Crystal record: MgAg5Al4 (P4/mmm)

This crystal was modelled from MgPd5Al4 (P4/mmm) by replacing Pd by Ag.

Method
Structure relaxed by PBEsol in the program VASP. Relaxed separately: the machine-learned potential SevenNet-0, r2SCAN (VASP) and r2SCAN-L (VASP).

Computing times, on virtual CPUs of a shared Intel Xeon server
Method | k-points | One run
PBEsol (VASP) | 11×11×2 | 2.7 min on 1 CPU
r2SCAN (VASP) | 11×11×2 | 2.3 min on 2 CPUs
r2SCAN-L (VASP) | 11×11×2 | 4.4 min on 1 CPU
HSE12s (VASP) | 10×10×2 | 23 min on 16 CPUs
SevenNet-0 | n/a | under 1 s on 1 CPU
One run is the wall time to compute the 10-atom cell from scratch, at fixed geometry with those k-points, plus any analysis of its bands, orbitals and charges, which differs between methods. HSE12s (VASP) takes its exact exchange from every second k-point along each axis.

A machine-learned potential finds that this structure, once disturbed, distorts and gains at least 26 meV per atom. r2SCAN-L is an orbital-free form of r2SCAN, which takes the density's Laplacian in place of the kinetic energy density. The density of states is a broadened average over interpolated bands, and can be 20% or more from the value at the Fermi level itself.

Structure
The crystal is tetragonal (P4/mmm). Its primitive cell in POSCAR format:
MgAg5Al4
1.0
0 0 3.3697
-3.3697 0 0
0 -14.5309 0
Mg Al Ag
1 4 5
Direct
0 0 0
0 0 0.2044
0 0 0.7956
0 0 0.4022
0 0 0.5978
0.5 0.5 0.5
0.5 0.5 0.1075
0.5 0.5 0.8925
0.5 0.5 0.3053
0.5 0.5 0.6947

Properties
Method | Formation energy (eV/atom) | Volume per atom (Å³) | Density of states at E_F (states/eV per atom) | Highest phonon at Γ (cm⁻¹)
PBEsol | −0.082 | 16.50 | 0.25 | 297
SevenNet-0 | −0.079 | 17.40 | n/a | 260
r2SCAN | −0.017 | 16.53 | 0.22 | 265
r2SCAN-L | 0.025 | 17.03 | 0.26 | n/a

It has no band gap in PBEsol. It has none in HSE12s either. The force field EAM has no result, as it relaxes the parent to another structure.

Stability
At 0 K, PBEsol finds almost no stiffness against one strain.